UPd4Al (F-43m)

UPd4Al was derived from UNi4Al (F-43m) by replacing Ni by Pd.

We optimised the atoms and lattice with plane-wave PBEsol in VASP, keeping the symmetry. We then ran PBEsol+SOC (VASP) on the result. For comparison we relaxed it with the hybrid HSE06 (our DFT code).

Computing times, on virtual CPUs of a shared AMD EPYC server
Method | k-points | One run
PBEsol (VASP) | 9×9×9 | not given
PBEsol+SOC (VASP) | 9×9×9 | not given
r2SCAN (VASP) | 9×9×9 | not given
rMS-RPBEl (VASP) | 9×9×9 | not given
HSE06 (our DFT code) | 7×7×7 | 2.7 min on 6 CPUs
HISS (our DFT code) | 7×7×7 | 2.3 min on 8 CPUs
One run is the wall time to compute the 6-atom cell from scratch, at fixed geometry with those k-points, plus any analysis of its bands, orbitals and charges, which differs between methods.

A machine-learned potential finds that this structure, once disturbed, distorts and gains at least 81 meV per atom. Spin-orbit coupling is strong in a 5f shell, and a method leaves it out unless its name or settings say otherwise. Spin-orbit coupling splits 5f bands by about 1 eV, so the gaps, masses and densities of states of a method without it are rough. PBEsol: Without a Hubbard U, the 5f levels lie too near the Fermi level, and PBEsol's volumes for magnetic 5f compounds are typically 4 to 5% below the measured ones. HSE06: A partly filled 5f shell can settle in one of several states, which need not be the lowest, nor the same in every cell. PBEsol+SOC: Without a Hubbard U, the 5f levels lie too near the Fermi level. HSE06 tends to make a metal's bands too wide and its moments too large, so a GGA is often nearer to measurement. The density of states is a broadened average over interpolated bands, and can be 20% or more from the value at the Fermi level itself. A review of the runs doubts the formation energy and density of states from PBEsol (VASP), PBEsol+SOC (VASP), r2SCAN (VASP), rMS-RPBEl (VASP), HSE06 (our DFT code) and HISS (our DFT code), as a missing or small moment may come from starting with too little spin, or none.

Formation energy (eV/atom): PBEsol gives −0.317, HSE06 gives −0.512
Volume per atom (Å³): PBEsol gives 16.72, HSE06 gives 17.32
Density of states at E_F (states/eV per atom): PBEsol gives 2.64, HSE06 gives 0.66, PBEsol+SOC gives 1.74

It has no band gap in PBEsol, and the states at the Fermi level are mainly U f. It has none in HSE06 or HISS either.

At 0 K, PBEsol in our DFT code finds it unstable, with imaginary vibration at the zone centre (down to 94i cm⁻¹).

The crystal is cubic, F-43m (No. 216), with a = 7.376 Å. Its sites are Al 4c (1/4, 1/4, 1/4); Pd 16e (0.124, 0.124, 0.876); U 4b (0, 0, 1/2).